Relaxed structures: Ga2AlN2As

In Ga2AlN2As, every Al atom was replaced by In or Sb. Each began in the structure of Ga2AlN2As, and the atoms and the lattice relaxed within its symmetry.

Ga2AlN2As (P3m1), relaxed in r2SCAN (our DFT code):
{"group": "P3m1", "cell": {"a": 3.399, "c": 8.577}, "sites": [["Al", "1a", 0, 0, 0.3305], ["As", "1b", "1/3", "2/3", 0.7576], ["Ga", "1b", "1/3", "2/3", 0.0425], ["Ga", "1c", "2/3", "1/3", 0.6185], ["N", "1a", 0, 0, 0.1103], ["N", "1c", "2/3", "1/3", 0.3906]]}

Ga2AlN2As (P3m1), relaxed in LDA (VASP):
{"group": "P3m1", "cell": {"a": 3.316, "c": 8.681}, "sites": [["Al", "1a", 0, 0, 0.3297], ["As", "1b", "1/3", "2/3", 0.7627], ["Ga", "1b", "1/3", "2/3", 0.046], ["Ga", "1c", "2/3", "1/3", 0.6113], ["N", "1a", 0, 0, 0.1116], ["N", "1c", "2/3", "1/3", 0.3886]]}

Ga2AlN2As (P3m1), relaxed in SOGGA (VASP):
{"group": "P3m1", "cell": {"a": 3.323, "c": 8.763}, "sites": [["Al", "1a", 0, 0, 0.3297], ["As", "1b", "1/3", "2/3", 0.7637], ["Ga", "1b", "1/3", "2/3", 0.047], ["Ga", "1c", "2/3", "1/3", 0.6096], ["N", "1a", 0, 0, 0.1122], ["N", "1c", "2/3", "1/3", 0.3879]]}

Ga2AlN2As (P3m1), relaxed in r2SCAN+D3(BJ) (VASP):
{"group": "P3m1", "cell": {"a": 3.386, "c": 8.557}, "sites": [["Al", "1a", 0, 0, 0.3306], ["As", "1b", "1/3", "2/3", 0.7581], ["Ga", "1b", "1/3", "2/3", 0.0424], ["Ga", "1c", "2/3", "1/3", 0.6185], ["N", "1a", 0, 0, 0.1104], ["N", "1c", "2/3", "1/3", 0.39]]}

Ga2InN2As (P3m1), relaxed in r2SCAN (our DFT code):
{"group": "P3m1", "cell": {"a": 3.563, "c": 8.898}, "sites": [["As", "1b", "1/3", "2/3", 0.7537], ["Ga", "1b", "1/3", "2/3", 0.0291], ["Ga", "1c", "2/3", "1/3", 0.6305], ["In", "1a", 0, 0, 0.334], ["N", "1a", 0, 0, 0.0887], ["N", "1c", "2/3", "1/3", 0.414]]}

Ga2InN2As (P3m1), relaxed in LDA (VASP):
{"group": "P3m1", "cell": {"a": 3.515, "c": 8.861}, "sites": [["As", "1b", "1/3", "2/3", 0.7557], ["Ga", "1b", "1/3", "2/3", 0.031], ["Ga", "1c", "2/3", "1/3", 0.6286], ["In", "1a", 0, 0, 0.3327], ["N", "1a", 0, 0, 0.0885], ["N", "1c", "2/3", "1/3", 0.4135]]}

Ga2InN2As (P3m1), relaxed in SOGGA (VASP):
{"group": "P3m1", "cell": {"a": 3.533, "c": 8.926}, "sites": [["As", "1b", "1/3", "2/3", 0.7561], ["Ga", "1b", "1/3", "2/3", 0.0318], ["Ga", "1c", "2/3", "1/3", 0.6277], ["In", "1a", 0, 0, 0.3326], ["N", "1a", 0, 0, 0.0885], ["N", "1c", "2/3", "1/3", 0.4134]]}

Ga2InN2As (P3m1), relaxed in r2SCAN+D3(BJ) (VASP):
{"group": "P3m1", "cell": {"a": 3.552, "c": 8.883}, "sites": [["As", "1b", "1/3", "2/3", 0.7543], ["Ga", "1b", "1/3", "2/3", 0.0292], ["Ga", "1c", "2/3", "1/3", 0.6306], ["In", "1a", 0, 0, 0.3337], ["N", "1a", 0, 0, 0.0883], ["N", "1c", "2/3", "1/3", 0.4138]]}

Ga2SbN2As (P3m1), unstable to distortion according to a learned potential, relaxed in PBEsol (our DFT code):
{"group": "P3m1", "cell": {"a": 3.786, "c": 8.259}, "sites": [["As", "1b", "1/3", "2/3", 0.743], ["Ga", "1b", "1/3", "2/3", 0.0392], ["Ga", "1c", "2/3", "1/3", 0.6318], ["N", "1a", 0, 0, 0.0969], ["N", "1c", "2/3", "1/3", 0.3883], ["Sb", "1a", 0, 0, 0.3508]]}

Ga2SbN2As (P3m1), unstable to distortion according to a learned potential, relaxed in LDA (VASP):
{"group": "P3m1", "cell": {"a": 3.759, "c": 8.185}, "sites": [["As", "1b", "1/3", "2/3", 0.743], ["Ga", "1b", "1/3", "2/3", 0.039], ["Ga", "1c", "2/3", "1/3", 0.632], ["N", "1a", 0, 0, 0.0961], ["N", "1c", "2/3", "1/3", 0.3883], ["Sb", "1a", 0, 0, 0.3515]]}

Ga2SbN2As (P3m1), unstable to distortion according to a learned potential, relaxed in SOGGA (VASP):
{"group": "P3m1", "cell": {"a": 3.774, "c": 8.212}, "sites": [["As", "1b", "1/3", "2/3", 0.7431], ["Ga", "1b", "1/3", "2/3", 0.0403], ["Ga", "1c", "2/3", "1/3", 0.6312], ["N", "1a", 0, 0, 0.0965], ["N", "1c", "2/3", "1/3", 0.387], ["Sb", "1a", 0, 0, 0.352]]}

Ga2SbN2As (P3m1), unstable to distortion according to a learned potential, relaxed in r2SCAN+D3(BJ) (VASP):
{"group": "P3m1", "cell": {"a": 3.782, "c": 8.236}, "sites": [["As", "1b", "1/3", "2/3", 0.7432], ["Ga", "1b", "1/3", "2/3", 0.0383], ["Ga", "1c", "2/3", "1/3", 0.632], ["N", "1a", 0, 0, 0.0977], ["N", "1c", "2/3", "1/3", 0.3876], ["Sb", "1a", 0, 0, 0.3512]]}

Ga2SbN2As (P3m1), held on the lattice of Ga2AlN2As, relaxed in r2SCAN (our DFT code):
{"group": "P3m1", "cell": {"a": 3.399, "c": 8.577}, "sites": [["As", "1b", "1/3", "2/3", 0.7655], ["Ga", "1b", "1/3", "2/3", 0.0327], ["Ga", "1c", "2/3", "1/3", 0.6417], ["N", "1a", 0, 0, 0.0661], ["N", "1c", "2/3", "1/3", 0.4255], ["Sb", "1a", 0, 0, 0.3185]]}

Ga2SbN2As (P3m1), held on the lattice of Ga2AlN2As, relaxed in PBEsol (our DFT code):
{"group": "P3m1", "cell": {"a": 3.348, "c": 8.733}, "sites": [["As", "1b", "1/3", "2/3", 0.7719], ["Ga", "1b", "1/3", "2/3", 0.036], ["Ga", "1c", "2/3", "1/3", 0.6391], ["N", "1a", 0, 0, 0.0569], ["N", "1c", "2/3", "1/3", 0.4304], ["Sb", "1a", 0, 0, 0.3156]]}

Ga2SbN2As (P3m1), held on the lattice of Ga2AlN2As, relaxed in LDA (VASP):
{"group": "P3m1", "cell": {"a": 3.316, "c": 8.681}, "sites": [["As", "1b", "1/3", "2/3", 0.7724], ["Ga", "1b", "1/3", "2/3", 0.0361], ["Ga", "1c", "2/3", "1/3", 0.6395], ["N", "1a", 0, 0, 0.0556], ["N", "1c", "2/3", "1/3", 0.4318], ["Sb", "1a", 0, 0, 0.3146]]}

Ga2SbN2As (P3m1), held on the lattice of Ga2AlN2As, relaxed in SOGGA (VASP):
{"group": "P3m1", "cell": {"a": 3.323, "c": 8.763}, "sites": [["As", "1b", "1/3", "2/3", 0.7733], ["Ga", "1b", "1/3", "2/3", 0.0369], ["Ga", "1c", "2/3", "1/3", 0.6382], ["N", "1a", 0, 0, 0.0568], ["N", "1c", "2/3", "1/3", 0.4311], ["Sb", "1a", 0, 0, 0.3137]]}

Ga2SbN2As (P3m1), held on the lattice of Ga2AlN2As, relaxed in r2SCAN+D3(BJ) (VASP):
{"group": "P3m1", "cell": {"a": 3.386, "c": 8.556}, "sites": [["As", "1b", "1/3", "2/3", 0.7668], ["Ga", "1b", "1/3", "2/3", 0.0343], ["Ga", "1c", "2/3", "1/3", 0.6417], ["N", "1a", 0, 0, 0.0645], ["N", "1c", "2/3", "1/3", 0.4256], ["Sb", "1a", 0, 0, 0.3173]]}
